HfZr2NbO8 (P-4m2)

HfZr2NbO8 was built from HfZr2TiO8 (P-4m2; itself made from ZrO2 by substitution) by replacing Ti by Nb.

We optimised the atoms and lattice with plane-wave PBEsol in VASP, keeping the symmetry. For comparison we relaxed it with the machine-learned potential SevenNet-0.

Computing times, on virtual CPUs of a shared server
Method | k-points | One run
PBEsol (VASP) | 9×9×3 | 3.5 min on 1 CPU
SevenNet-0 | n/a | under 1 s on 1 CPU
One run is the wall time to compute the 12-atom cell from scratch, at fixed geometry with those k-points, plus any analysis of its bands, orbitals and charges, which differs between methods.

The density of states is a broadened average over interpolated bands, and can be 20% or more from the value at the Fermi level itself. The orbitals' densities at the program's own Fermi level add up to more than the PBEsol density of states. Two such values in three are over 10% too low, and some by half.

The crystal is tetragonal (P-4m2). Its primitive cell in fractional coordinates:
a, b, c = 3.564, 3.564, 10.214 Å; α, β, γ = 90°, 90°, 90°
O 0 0.5 0.1486
O 0 0.5 0.4025
O 0.5 0 0.356
O 0.5 0 0.1015
O 0 0.5 0.644
O 0 0.5 0.8985
O 0.5 0 0.8514
O 0.5 0 0.5975
Nb 0 0 0.5
Zr 0.5 0.5 0.2521
Zr 0.5 0.5 0.7479
Hf 0 0 0

Property | Method and value
Formation energy (eV/atom) | PBEsol gives −3.290, SevenNet-0 gives −3.122
Volume per atom (Å³) | PBEsol gives 10.81, SevenNet-0 gives 11.44
Bulk modulus (GPa) | SevenNet-0 gives 158
Density of states within 0.4 eV of E_F (states/eV per atom) | PBEsol gives 0.25

It has no band gap in PBEsol, and the states at the Fermi level are mainly Nb d.

At 0 K, SevenNet-0 finds it unstable, with imaginary vibration in a supercell of 48 atoms (down to 52i cm⁻¹).